Relaxed structures from a DFT study of Sc on Ti's site in TiO2 (P42/mnm)

They can include metastable forms and reference structures, such as a clean host or a free molecule. Learned potentials proposed many of the starting structures, and made any amorphous part.

A periodic cell (O52ScTi25, charge -1), relaxed in r2SCAN:
78
Lattice="9.1927 0 -2.9531 0 4.5963 -8.8593 4.5963 9.1927 0" pbc="T T T"
Ti 6.911 6.869 -10.336
O 10.091 8.289 -10.323
O 8.287 10.083 -10.337
Ti 11.485 11.48 -10.346
O 10.087 12.886 -10.324
O 8.262 5.526 -10.214
Ti 4.595 4.61 -8.855
O 1.46 6.046 -8.856
O 10.598 6.001 -8.852
O 3.225 7.82 -8.857
Ti 4.611 9.195 -8.866
Ti 9.177 9.2 -8.855
O 5.987 10.616 -8.857
O 10.573 10.585 -8.855
O 7.783 12.409 -8.86
O 12.376 12.386 -8.858
Ti 9.198 4.597 -8.84
O 5.97 6.013 -8.846
O 7.783 7.809 -8.847
O 5.491 3.702 -7.392
O 3.697 5.5 -7.371
O 8.287 5.503 -7.354
Ti 2.305 6.905 -7.38
Ti 6.902 6.898 -7.382
O 5.504 8.306 -7.39
O 10.091 8.292 -7.382
O 3.7 10.1 -7.386
O 8.288 10.09 -7.378
O 12.889 10.101 -7.411
Ti 6.885 11.516 -7.366
Ti 11.494 11.489 -7.398
O 0.929 3.667 -7.261
O 3.226 3.188 -5.894
O 7.778 3.21 -5.92
Ti 4.605 4.592 -5.9
Ti 9.189 4.591 -5.899
O 5.995 5.994 -5.906
O 10.583 5.985 -5.914
O 3.21 7.805 -5.898
O 7.798 7.794 -5.905
Ti 4.6 9.2 -5.911
Ti 9.195 9.199 -5.913
O 6.015 10.58 -5.891
O 10.567 10.601 -5.918
O 12.864 10.122 -4.554
O 5.506 8.286 -4.458
Ti 2.304 2.295 -4.417
Ti 6.909 2.275 -4.445
O 0.903 3.688 -4.401
O 5.505 3.698 -4.433
O 10.094 3.689 -4.426
O 3.702 5.497 -4.43
O 8.289 5.483 -4.421
Ti 2.304 6.895 -4.429
Ti 6.895 6.894 -4.432
Ti 11.486 6.879 -4.432
O 10.096 8.289 -4.44
O 8.302 10.088 -4.42
Sc 9.191 0.003 -2.952
O 1.417 1.402 -2.954
O 6.011 1.379 -2.952
O 3.22 3.203 -2.956
O 7.807 3.172 -2.955
Ti 4.617 4.59 -2.955
O 6.01 5.981 -2.964
O 10.569 5.968 -2.955
O 12.333 7.743 -2.955
O 3.195 7.786 -2.961
O 7.822 7.777 -2.966
Ti 4.605 9.188 -2.966
Ti 9.195 9.175 -2.956
Ti 9.184 4.587 -2.944
O 5.531 8.262 -1.595
O 3.706 0.903 -1.488
Ti 2.311 2.311 -1.468
O 5.506 3.706 -1.475
O 3.702 5.499 -1.488
Ti 6.88 6.909 -1.475

A periodic cell (O52ScTi25, charge +1), relaxed in r2SCAN:
78
Lattice="9.1927 0 -2.9531 0 4.5963 -8.8593 4.5963 9.1927 0" pbc="T T T"
Ti 6.888 6.942 -10.304
O 10.08 8.194 -10.338
O 8.3 10.057 -10.325
Ti 11.455 11.428 -10.278
O 10.094 12.863 -10.32
O 8.286 5.615 -10.127
Ti 4.607 4.674 -8.886
O 3.108 7.688 -8.868
Ti 4.579 9.215 -8.881
O 5.946 10.646 -8.894
O 7.826 12.385 -8.851
O 12.375 12.382 -8.871
Ti 9.249 4.617 -8.82
O 5.974 6.015 -8.826
O 10.652 6.012 -8.833
O 7.755 7.832 -8.819
Ti 9.188 9.132 -8.793
O 10.571 10.558 -8.837
O 5.495 3.736 -7.392
O 3.667 5.507 -7.389
O 5.47 8.283 -7.395
O 10.094 8.278 -7.354
O 3.667 10.042 -7.382
O 8.277 10.069 -7.396
O 12.88 10.124 -7.415
Ti 6.841 11.602 -7.418
Ti 11.442 11.56 -7.4
O 0.887 3.705 -7.305
O 8.287 5.507 -7.336
Ti 6.894 6.87 -7.344
Ti 11.464 6.866 -7.251
Ti 2.448 7.021 -7.183
O 3.218 3.205 -5.943
O 7.753 3.223 -5.924
Ti 4.573 4.589 -5.904
Ti 9.111 4.562 -5.885
O 5.978 6.007 -5.884
O 10.571 5.966 -5.886
O 7.775 7.802 -5.883
Ti 4.711 9.244 -5.942
Ti 9.154 9.271 -5.901
O 6.018 10.596 -5.933
O 10.53 10.639 -5.93
O 3.234 7.828 -5.819
O 12.794 10.156 -4.598
O 10.108 8.281 -4.458
Ti 2.303 2.322 -4.437
Ti 6.839 2.285 -4.429
O 10.072 3.605 -4.412
O 0.91 3.712 -4.4
O 5.486 3.73 -4.411
O 3.689 5.495 -4.416
O 8.269 5.458 -4.401
Ti 6.898 6.93 -4.428
Ti 11.417 6.855 -4.369
O 5.504 8.313 -4.435
O 8.316 10.098 -4.414
O 1.398 1.43 -3.067
Ti 4.508 9.279 -3.053
O 3.215 3.19 -2.981
Ti 9.227 4.504 -2.963
Ti 4.637 4.677 -2.955
O 7.837 7.771 -2.959
Ti 9.246 9.145 -2.958
Sc 8.886 0.057 -2.898
O 6.085 1.337 -2.942
O 7.777 3.176 -2.942
O 10.538 5.936 -2.932
O 5.94 6.094 -2.881
O 12.322 7.659 -2.94
O 3.255 7.755 -2.897
Ti 2.369 2.304 -1.581
O 3.825 0.946 -1.545
O 5.476 3.703 -1.471
O 3.639 5.432 -1.463
Ti 7.058 6.825 -1.454
O 5.75 8.686 -1.404
O 1.522 0.711 -0.641

A periodic cell (O128ScTi63, charge -1), relaxed in r2SCAN:
192
Lattice="-9.1927 -9.1927 0 9.1927 -9.1927 0 0 -9.1927 11.8124" pbc="T T T"
O -1.387 -15.206 0.001
Ti -0.002 -13.796 0
O -3.198 -12.391 0
O 1.398 -12.395 0
O -1.399 -10.592 0
O 3.201 -10.593 0
Ti -4.602 -9.192 -0.001
Ti -0.001 -9.193 0
Ti 4.601 -9.194 0
O -3.202 -7.794 -0.001
O 1.397 -7.795 -0.001
O 6.011 -7.808 0.001
O -7.737 -7.738 0
O -5.978 -5.978 0.001
O -1.4 -5.992 -0.001
O 3.197 -5.996 0
Ti -4.597 -4.597 0
Ti 0 -4.591 -0.001
Ti 4.596 -4.597 0
O -1.457 -1.456 -0.001
Sc -0.001 0 0
Ti -2.283 -16.106 1.485
Ti 2.303 -16.081 1.475
O -3.696 -14.69 1.475
O 0.901 -14.686 1.482
O -5.496 -12.889 1.476
O -0.902 -12.892 1.472
O 3.694 -12.888 1.48
Ti -6.911 -11.472 1.487
Ti -2.3 -11.492 1.476
Ti 2.3 -11.495 1.477
Ti 6.888 -11.497 1.472
O -3.699 -10.094 1.472
O 0.901 -10.094 1.472
O 5.492 -10.095 1.481
O -5.493 -8.292 1.481
O -0.901 -8.292 1.473
O 3.698 -8.292 1.472
Ti -2.301 -6.892 1.475
Ti 2.299 -6.894 1.476
O -3.696 -5.498 1.48
O 0.901 -5.495 1.471
O -0.902 -3.7 1.481
O -0.934 -17.454 1.6
O -8.263 -10.125 1.599
Ti -4.595 -13.789 2.941
O -1.398 -10.592 2.949
Ti 0 -9.193 2.95
O 1.398 -7.794 2.949
Ti -0.001 -18.386 2.97
O -3.22 -16.976 2.966
O 1.406 -16.98 2.961
O -1.411 -15.167 2.966
O 3.204 -15.182 2.964
Ti -0.006 -13.791 2.955
Ti 4.596 -13.79 2.956
O -7.782 -12.411 2.967
O -3.198 -12.39 2.952
O 1.396 -12.391 2.951
O 5.986 -12.399 2.962
O -5.975 -10.604 2.967
O 3.198 -10.59 2.951
O 7.784 -10.599 2.959
Ti -4.598 -9.197 2.954
Ti 4.597 -9.189 2.954
O -3.199 -7.797 2.95
O -1.397 -5.995 2.95
O 3.198 -5.996 2.951
Ti 0.004 -4.595 2.953
O 3.696 -17.49 4.429
Ti -2.301 -16.085 4.431
Ti 2.298 -16.088 4.426
O -3.699 -14.688 4.432
O 0.896 -14.69 4.429
O 5.496 -14.691 4.431
O -5.495 -12.891 4.432
O -0.897 -12.884 4.432
O 3.695 -12.889 4.431
O 8.295 -12.89 4.429
Ti -6.892 -11.495 4.435
Ti -2.299 -11.491 4.431
Ti 2.299 -11.493 4.426
Ti 6.894 -11.492 4.422
O -3.691 -10.089 4.431
O 0.9 -10.093 4.42
O 5.496 -10.091 4.429
O -0.9 -8.293 4.42
O 3.69 -8.297 4.432
Ti -2.3 -6.894 4.424
Ti 2.299 -6.894 4.431
O 0.896 -5.502 4.431
O 0.904 -19.292 4.46
O -0.907 -17.481 4.46
O -1.402 -19.787 5.909
Ti -0.003 -18.387 5.909
O -3.204 -16.983 5.91
O 1.399 -16.987 5.909
O 5.989 -16.984 5.899
O -5.995 -15.188 5.903
O -1.403 -15.183 5.911
O 3.197 -15.189 5.909
O 7.79 -15.183 5.9
Ti -4.597 -13.789 5.899
Ti 0 -13.79 5.906
Ti 4.596 -13.79 5.913
O -7.791 -12.397 5.912
O -3.198 -12.391 5.902
O 1.402 -12.396 5.901
O 5.995 -12.391 5.908
O -5.99 -10.595 5.912
O -1.4 -10.593 5.902
O 3.203 -10.596 5.901
Ti -4.597 -9.193 5.906
Ti 0.001 -9.192 5.904
Ti 4.596 -9.193 5.906
O 1.401 -7.792 5.903
Ti -0.001 -4.597 5.906
O -0.897 -22.077 7.38
Ti -2.3 -20.685 7.381
Ti 2.299 -20.685 7.388
O -3.691 -19.282 7.38
O 0.899 -19.287 7.392
O -5.497 -17.489 7.383
O -0.902 -17.486 7.392
O 3.69 -17.49 7.38
Ti -6.895 -16.088 7.389
Ti -2.301 -16.087 7.386
Ti 2.297 -16.089 7.381
Ti 6.891 -16.086 7.377
O -8.296 -14.69 7.383
O -3.696 -14.69 7.38
O 0.895 -14.696 7.38
O 5.494 -14.689 7.379
O -5.498 -12.889 7.38
O -0.897 -12.889 7.382
O 3.698 -12.892 7.38
Ti -2.298 -11.49 7.386
Ti 2.301 -11.494 7.381
O -3.697 -10.09 7.382
O 0.906 -10.099 7.352
O -0.905 -8.288 7.352
O 5.974 -16.975 8.844
O -5.988 -15.181 8.85
O 7.781 -15.168 8.845
O -3.206 -12.398 8.848
O 1.41 -12.412 8.845
O -1.407 -10.599 8.85
O 3.219 -10.604 8.845
Ti 0.003 -9.194 8.842
Ti -0.005 -22.984 8.858
O -3.199 -21.584 8.86
O 1.395 -21.584 8.861
O -1.399 -19.785 8.863
O 3.198 -19.782 8.861
Ti -4.599 -18.391 8.858
Ti -0.001 -18.387 8.862
Ti 4.597 -18.382 8.858
O -7.786 -16.98 8.852
O -3.199 -16.989 8.861
O 1.397 -16.988 8.863
O -1.397 -15.188 8.861
O 3.197 -15.189 8.86
Ti -4.597 -13.79 8.855
Ti 0.004 -13.789 8.857
Ti 4.595 -13.791 8.87
O 8.262 -17.455 10.211
O 0.932 -10.125 10.213
O 0.901 -23.879 10.331
O -0.902 -22.085 10.341
O 3.695 -22.081 10.332
Ti -2.301 -20.686 10.335
Ti 2.3 -20.687 10.337
O -3.699 -19.287 10.34
O 0.9 -19.287 10.339
O 5.492 -19.288 10.33
O -5.493 -17.484 10.33
O -0.902 -17.485 10.339
O 3.698 -17.485 10.34
Ti -6.889 -16.08 10.34
Ti -2.302 -16.085 10.334
Ti 2.299 -16.087 10.335
Ti 6.91 -16.105 10.324
O -3.696 -14.691 10.332
O 0.901 -14.688 10.34
O 5.496 -14.691 10.336
O -0.902 -12.893 10.329
O 3.695 -12.89 10.336
Ti -2.304 -11.499 10.335
Ti 2.281 -11.477 10.327
O -6.012 -19.772 11.811
O -3.215 -12.408 11.811
O 1.386 -12.374 11.811

A periodic cell (O128ScTi63, charge +1), relaxed in r2SCAN:
192
Lattice="-9.1927 -9.1927 0 9.1927 -9.1927 0 0 -9.1927 11.8124" pbc="T T T"
Ti -4.578 -13.784 0.042
O -3.172 -12.402 0.004
O 1.417 -12.427 -0.001
O -5.945 -10.584 0.022
O -1.366 -10.609 0.001
Ti 4.605 -9.217 0
O -3.155 -7.806 0.003
O 1.414 -7.796 0
O 6.053 -7.84 0.015
O -1.372 -5.993 0.003
O 3.222 -5.994 0
O -3.244 -3.263 0
Sc 8.901 -9.141 0.059
Ti -2.299 -16.055 1.502
O 0.916 -14.784 1.467
O -3.692 -14.677 1.481
O -5.494 -12.889 1.474
O -0.864 -12.916 1.469
O 3.685 -12.949 1.473
Ti -2.271 -11.496 1.48
Ti 2.315 -11.517 1.475
Ti 6.897 -11.526 1.488
Ti -6.947 -11.41 1.477
O -3.661 -10.09 1.474
O 0.924 -10.107 1.466
O 5.515 -10.113 1.477
O -5.491 -8.292 1.464
O -0.879 -8.304 1.465
O 3.719 -8.303 1.461
Ti -2.267 -6.895 1.48
Ti 2.317 -6.898 1.471
O -3.714 -5.54 1.471
O 0.934 -5.482 1.463
O -0.891 -3.71 1.48
O -8.297 -10.086 1.558
O -0.894 -17.371 1.677
Ti 2.458 -15.99 1.669
O -3.176 -12.395 2.95
O -1.37 -10.605 2.949
O 3.219 -10.611 2.943
O 7.803 -10.604 2.948
Ti -4.567 -9.215 2.947
Ti 0.012 -9.196 2.919
Ti 4.622 -9.197 2.947
O -3.186 -7.797 2.949
O 1.416 -7.8 2.93
O -1.383 -5.996 2.946
O 3.221 -5.995 2.938
Ti 0.048 -18.377 2.998
O -3.207 -16.971 2.971
O 1.468 -16.988 2.969
O 3.244 -15.175 3.031
O -1.417 -15.144 2.983
Ti -4.608 -13.751 2.955
Ti 0.011 -13.804 2.956
Ti 4.685 -13.751 2.951
O -7.773 -12.393 2.965
O 1.419 -12.416 2.951
O 6.011 -12.408 2.967
O -5.975 -10.589 2.961
Ti 0.033 -4.593 2.951
O 3.714 -17.5 4.442
Ti -2.288 -16.086 4.445
O -3.684 -14.679 4.429
O 0.921 -14.711 4.436
O 5.507 -14.685 4.435
O -5.474 -12.878 4.435
O -0.866 -12.892 4.431
O 3.715 -12.889 4.418
O 8.312 -12.888 4.422
Ti -6.874 -11.492 4.439
Ti -2.279 -11.509 4.428
Ti 2.323 -11.503 4.424
Ti 6.945 -11.468 4.449
O -3.674 -10.102 4.425
O 0.921 -10.103 4.404
O 5.524 -10.101 4.42
O -0.884 -8.3 4.407
O 3.709 -8.31 4.418
Ti -2.289 -6.898 4.423
Ti 2.327 -6.892 4.391
O 0.916 -5.506 4.419
O 0.931 -19.28 4.475
O -0.882 -17.479 4.479
Ti 2.284 -16.144 4.545
Ti 0.038 -9.215 5.84
O -1.372 -19.8 5.918
Ti -4.573 -18.386 5.895
Ti -0.006 -18.403 5.931
O -3.178 -16.984 5.912
O -5.97 -15.187 5.858
O -1.37 -15.181 5.917
O 3.216 -15.194 5.924
Ti -9.172 -13.794 5.898
Ti -4.559 -13.801 5.898
Ti 0.035 -13.797 5.909
Ti 4.587 -13.754 5.893
O -7.776 -12.395 5.905
O -3.166 -12.392 5.914
O 1.421 -12.389 5.907
O 6.011 -12.394 5.905
O -5.964 -10.609 5.923
O -1.374 -10.593 5.894
O 3.213 -10.595 5.905
Ti -4.579 -9.204 5.905
O -3.192 -7.793 5.895
O 1.415 -7.807 5.859
O -1.393 -5.988 5.894
O 1.406 -16.994 5.956
Ti -6.877 -16.116 7.303
O -0.911 -8.278 7.329
O -0.878 -22.092 7.383
Ti -2.284 -20.714 7.4
Ti 2.318 -20.703 7.391
O -3.65 -19.297 7.357
O 0.923 -19.299 7.401
O -5.456 -17.495 7.364
O -0.874 -17.493 7.4
O 3.7 -17.503 7.382
Ti -2.262 -16.085 7.39
Ti 2.332 -16.076 7.438
Ti 6.868 -16.051 7.361
O -8.271 -14.691 7.359
O -3.677 -14.701 7.379
O 0.944 -14.665 7.408
O 5.497 -14.669 7.37
O -5.483 -12.915 7.383
O -0.873 -12.885 7.38
O 3.687 -12.893 7.397
Ti -2.247 -11.469 7.375
Ti 2.292 -11.454 7.388
O -3.655 -10.089 7.393
O 0.906 -10.079 7.351
O -7.79 -16.97 8.735
Ti 0.015 -23.021 8.848
Ti -4.521 -18.395 8.841
O -3.13 -17.002 8.847
O 5.954 -16.953 8.826
O -5.97 -15.22 8.803
O 7.778 -15.164 8.829
Ti -4.561 -13.788 8.84
Ti 4.629 -13.794 8.841
O -3.193 -12.412 8.826
O 3.249 -10.586 8.842
Ti -0.077 -9.106 8.755
O -3.179 -21.598 8.866
O 1.415 -21.614 8.865
O -1.372 -19.801 8.864
O 3.221 -19.807 8.868
Ti 0.024 -18.405 8.863
Ti 4.606 -18.39 8.855
O 1.42 -16.985 8.876
O -1.368 -15.178 8.864
O 3.23 -15.193 8.879
Ti 0.028 -13.755 8.866
O 1.365 -12.278 8.924
O -1.327 -10.627 8.889
O 8.21 -17.443 10.163
Ti -6.824 -16.095 10.199
O 0.907 -23.974 10.338
O -0.866 -22.113 10.339
O 3.688 -22.14 10.331
Ti -2.257 -20.703 10.348
Ti 2.308 -20.717 10.335
O -3.66 -19.312 10.338
O 0.928 -19.301 10.339
O 5.515 -19.304 10.322
O -0.872 -17.495 10.339
O 3.717 -17.495 10.35
O -5.356 -17.448 10.279
Ti -2.254 -16.083 10.334
Ti 6.86 -16.078 10.32
O -3.706 -14.732 10.333
O 0.943 -14.662 10.336
O 5.49 -14.681 10.338
O -0.917 -12.925 10.338
O 3.714 -12.872 10.336
Ti -2.347 -11.557 10.336
Ti 2.316 -16.09 10.361
Ti 2.449 -11.507 10.35
O 1.165 -9.7 10.409
O -7.668 -17.678 11.17
O -1.387 -24.404 11.808
Ti 0.029 -23.026 11.81
O 3.228 -19.82 11.81
Ti -4.548 -18.357 11.791
Ti 0.026 -18.402 11.798
O -6.085 -15.315 11.801
Ti -4.615 -13.841 11.798
Ti 0.03 -13.772 11.807
O 1.379 -12.31 11.776
O -1.461 -10.721 11.795

A periodic cell (O52ScTi25, charge +1), relaxed in HSE06:
78
Lattice="9.1927 0 -2.9531 0 4.5963 -8.8593 4.5963 9.1927 0" pbc="T T T"
Ti 6.902 6.944 -10.305
O 10.08 8.203 -10.337
O 8.306 10.054 -10.318
Ti 11.463 11.424 -10.272
O 10.085 12.871 -10.319
O 8.281 5.599 -10.136
Ti 4.616 4.682 -8.881
O 3.085 7.667 -8.867
Ti 4.604 9.249 -8.89
O 5.957 10.659 -8.89
O 12.359 12.369 -8.869
Ti 9.261 4.639 -8.822
O 5.977 6.02 -8.827
O 10.652 6.017 -8.827
O 7.757 7.816 -8.82
Ti 9.196 9.115 -8.774
O 10.58 10.565 -8.84
O 7.817 12.378 -8.848
O 5.49 3.738 -7.387
O 3.677 5.496 -7.384
O 5.469 8.295 -7.399
O 10.093 8.28 -7.353
O 3.682 10.041 -7.387
O 8.295 10.053 -7.396
O 12.886 10.114 -7.414
Ti 6.838 11.626 -7.416
Ti 11.434 11.573 -7.402
O 0.886 3.711 -7.296
O 8.288 5.501 -7.338
Ti 6.894 6.865 -7.34
Ti 11.464 6.859 -7.235
Ti 2.456 7.029 -7.173
Ti 4.735 9.245 -5.952
O 3.213 3.204 -5.942
O 7.748 3.215 -5.925
Ti 4.568 4.587 -5.898
Ti 9.087 4.556 -5.885
O 5.988 6.014 -5.887
O 10.581 5.969 -5.891
O 7.766 7.789 -5.882
Ti 9.149 9.286 -5.897
O 6.026 10.597 -5.936
O 10.533 10.643 -5.927
O 3.234 7.821 -5.83
O 12.782 10.144 -4.595
O 10.098 8.284 -4.451
Ti 2.288 2.324 -4.431
Ti 6.835 2.272 -4.423
O 10.06 3.613 -4.411
O 0.897 3.722 -4.408
O 5.478 3.733 -4.413
O 8.285 5.446 -4.405
O 3.702 5.489 -4.41
Ti 6.893 6.942 -4.431
Ti 11.403 6.858 -4.363
O 5.496 8.316 -4.438
O 8.319 10.087 -4.417
O 1.396 1.445 -3.08
Ti 4.487 9.29 -3.062
O 3.204 3.174 -2.976
Ti 9.238 4.492 -2.969
Ti 4.656 4.688 -2.957
O 7.828 7.762 -2.959
Ti 9.246 9.144 -2.952
Sc 8.89 0.041 -2.901
O 6.069 1.357 -2.94
O 7.774 3.167 -2.939
O 10.546 5.933 -2.936
O 5.959 6.083 -2.885
O 12.303 7.654 -2.946
O 3.241 7.754 -2.903
Ti 2.376 2.305 -1.583
O 3.821 0.925 -1.537
O 5.475 3.712 -1.464
O 3.656 5.432 -1.463
Ti 7.091 6.804 -1.458
O 5.739 8.726 -1.409
O 1.497 0.716 -0.668

A periodic cell (O52ScTi25, charge -1), relaxed in HSE06:
78
Lattice="9.1927 0 -2.9531 0 4.5963 -8.8593 4.5963 9.1927 0" pbc="T T T"
Ti 6.917 6.864 -10.332
O 10.084 8.295 -10.326
O 8.294 10.075 -10.336
Ti 11.482 11.476 -10.347
O 10.079 12.891 -10.326
O 8.268 5.522 -10.206
Ti 4.597 4.608 -8.855
O 10.609 6.01 -8.853
O 1.473 6.06 -8.857
O 3.221 7.817 -8.858
Ti 4.613 9.192 -8.866
Ti 9.178 9.199 -8.854
O 5.992 10.627 -8.859
O 10.579 10.589 -8.854
O 7.769 12.404 -8.86
O 12.369 12.377 -8.859
Ti 9.2 4.598 -8.838
O 5.979 6.016 -8.843
O 7.776 7.801 -8.844
O 5.483 3.707 -7.392
O 3.704 5.492 -7.374
O 8.294 5.497 -7.353
Ti 2.307 6.908 -7.381
Ti 6.903 6.897 -7.379
O 5.498 8.312 -7.388
O 10.084 8.298 -7.38
O 3.706 10.092 -7.384
O 8.297 10.083 -7.38
O 12.894 10.096 -7.415
Ti 6.881 11.519 -7.363
Ti 11.494 11.491 -7.401
O 0.926 3.671 -7.252
O 3.218 3.182 -5.893
O 7.77 3.204 -5.923
Ti 4.603 4.59 -5.9
Ti 9.189 4.592 -5.901
O 6.002 6 -5.906
O 10.591 5.991 -5.913
O 3.203 7.798 -5.898
O 7.791 7.789 -5.905
Ti 4.6 9.198 -5.91
Ti 9.197 9.201 -5.912
O 6.023 10.585 -5.889
O 10.576 10.606 -5.919
O 12.867 10.118 -4.56
O 5.499 8.292 -4.458
Ti 2.304 2.294 -4.413
Ti 6.913 2.271 -4.448
O 0.898 3.694 -4.398
O 5.496 3.706 -4.432
O 10.087 3.696 -4.428
O 3.709 5.491 -4.432
O 8.295 5.477 -4.424
Ti 2.304 6.895 -4.428
Ti 6.893 6.894 -4.435
Ti 11.485 6.876 -4.431
O 10.089 8.296 -4.438
O 8.31 10.083 -4.419
O 1.425 1.411 -2.953
O 6.024 1.384 -2.951
O 3.213 3.2 -2.957
O 7.802 3.162 -2.954
Ti 4.615 4.59 -2.955
O 6.017 5.988 -2.967
O 10.572 5.971 -2.954
O 12.32 7.729 -2.954
O 3.185 7.778 -2.96
O 7.814 7.773 -2.968
Ti 4.601 9.189 -2.969
Ti 9.194 9.177 -2.955
Ti 9.182 4.591 -2.945
O 5.525 8.267 -1.605
O 3.713 0.898 -1.486
Ti 2.313 2.314 -1.466
O 5.499 3.714 -1.476
O 3.709 5.494 -1.486
Ti 6.876 6.915 -1.479
Sc 0.001 0.001 0.001

A periodic cell (O52ScTi25, charge +1), relaxed in DD-RSH-CAM:
78
Lattice="9.1927 0 -2.9531 0 4.5963 -8.8593 4.5963 9.1927 0" pbc="T T T"
Ti 6.906 6.935 -10.305
O 10.087 8.211 -10.329
O 8.315 10.047 -10.318
Ti 11.461 11.424 -10.277
O 10.079 12.874 -10.318
O 8.276 5.591 -10.149
Ti 4.62 4.677 -8.875
O 3.064 7.644 -8.863
Ti 4.623 9.265 -8.887
O 5.967 10.657 -8.892
O 7.812 12.374 -8.853
O 12.35 12.367 -8.868
Ti 9.257 4.653 -8.819
O 5.976 6.025 -8.826
O 10.653 6.025 -8.828
O 7.76 7.812 -8.82
Ti 9.195 9.12 -8.773
O 10.579 10.566 -8.84
O 5.488 3.741 -7.384
O 3.683 5.5 -7.375
O 5.469 8.305 -7.394
O 10.093 8.282 -7.354
O 3.687 10.044 -7.387
O 8.304 10.051 -7.388
O 12.891 10.115 -7.416
Ti 6.837 11.633 -7.41
Ti 11.434 11.569 -7.406
O 0.885 3.715 -7.287
O 8.288 5.5 -7.336
Ti 6.893 6.872 -7.34
Ti 11.473 6.863 -7.245
Ti 2.457 7.028 -7.173
O 3.208 3.209 -5.939
O 7.748 3.215 -5.928
Ti 4.574 4.59 -5.892
Ti 9.093 4.559 -5.885
O 5.989 6.018 -5.885
O 10.59 5.98 -5.893
O 7.759 7.79 -5.879
Ti 4.724 9.25 -5.948
Ti 9.158 9.279 -5.893
O 6.023 10.602 -5.938
O 10.534 10.644 -5.923
O 3.234 7.82 -5.836
O 12.774 10.136 -4.597
Ti 2.285 2.324 -4.439
Ti 6.847 2.274 -4.427
O 10.062 3.618 -4.415
O 0.892 3.726 -4.414
O 5.477 3.732 -4.41
O 8.291 5.445 -4.409
O 3.706 5.489 -4.405
Ti 6.882 6.945 -4.428
Ti 11.402 6.854 -4.364
O 5.49 8.324 -4.437
O 10.095 8.283 -4.441
O 8.32 10.083 -4.418
O 1.393 1.45 -3.086
Ti 4.488 9.302 -3.057
O 3.197 3.163 -2.977
Ti 9.24 4.494 -2.974
O 7.828 7.754 -2.955
Ti 9.244 9.154 -2.951
O 6.063 1.364 -2.944
O 7.779 3.163 -2.937
Ti 4.652 4.674 -2.949
O 10.547 5.929 -2.937
O 5.971 6.069 -2.885
O 12.292 7.655 -2.943
O 3.233 7.757 -2.906
Sc 13.49 9.213 -2.905
Ti 2.374 2.289 -1.588
O 3.814 0.918 -1.532
O 5.478 3.717 -1.459
O 3.666 5.432 -1.461
Ti 7.111 6.793 -1.462
O 5.727 8.729 -1.423
O 1.473 0.715 -0.683

A periodic cell (O52ScTi25, charge -1), relaxed in DD-RSH-CAM:
78
Lattice="9.1927 0 -2.9531 0 4.5963 -8.8593 4.5963 9.1927 0" pbc="T T T"
Ti 6.918 6.864 -10.332
O 10.082 8.298 -10.326
O 8.297 10.072 -10.335
Ti 11.48 11.473 -10.348
O 10.075 12.894 -10.327
O 8.268 5.52 -10.203
Ti 4.598 4.607 -8.855
O 10.613 6.014 -8.854
O 1.481 6.068 -8.857
O 3.22 7.816 -8.857
Ti 4.612 9.193 -8.867
Ti 9.178 9.198 -8.854
O 5.994 10.63 -8.859
O 10.583 10.591 -8.854
O 7.766 12.403 -8.86
O 12.364 12.372 -8.86
Ti 9.199 4.598 -8.839
O 5.984 6.017 -8.844
O 7.773 7.797 -8.843
O 5.48 3.71 -7.391
O 3.709 5.49 -7.374
O 8.297 5.493 -7.353
Ti 2.309 6.909 -7.381
Ti 6.902 6.897 -7.379
O 5.495 8.315 -7.389
O 10.081 8.301 -7.38
O 3.709 10.088 -7.384
O 8.301 10.08 -7.38
O 12.898 10.092 -7.415
Ti 6.88 11.52 -7.364
Ti 11.493 11.49 -7.401
O 0.925 3.672 -7.249
O 3.213 3.18 -5.893
O 7.767 3.199 -5.923
Ti 4.603 4.59 -5.899
Ti 9.188 4.592 -5.901
O 6.005 6.003 -5.906
O 10.593 5.994 -5.914
O 3.201 7.795 -5.897
O 7.787 7.785 -5.905
Ti 4.602 9.198 -5.91
Ti 9.196 9.201 -5.913
O 6.026 10.59 -5.889
O 10.58 10.608 -5.918
O 12.868 10.116 -4.563
O 5.496 8.296 -4.458
Ti 2.304 2.295 -4.413
Ti 6.915 2.271 -4.446
O 0.895 3.698 -4.398
O 5.492 3.708 -4.432
O 10.085 3.701 -4.428
O 3.713 5.488 -4.432
O 8.298 5.474 -4.424
Ti 2.303 6.895 -4.428
Ti 6.894 6.894 -4.434
Ti 11.482 6.875 -4.43
O 10.084 8.299 -4.438
O 8.313 10.08 -4.42
O 1.429 1.416 -2.952
O 6.028 1.385 -2.951
O 3.21 3.198 -2.957
O 7.801 3.159 -2.954
Ti 4.615 4.591 -2.955
O 6.02 5.992 -2.967
O 10.573 5.972 -2.955
O 12.312 7.721 -2.954
O 3.18 7.774 -2.959
O 7.81 7.772 -2.968
Ti 4.601 9.19 -2.969
Ti 9.194 9.178 -2.956
Ti 9.182 4.591 -2.944
O 5.524 8.268 -1.608
O 3.718 0.895 -1.485
Ti 2.315 2.317 -1.466
O 5.495 3.717 -1.477
O 3.71 5.491 -1.486
Ti 6.875 6.916 -1.479
Sc 0.001 0 0
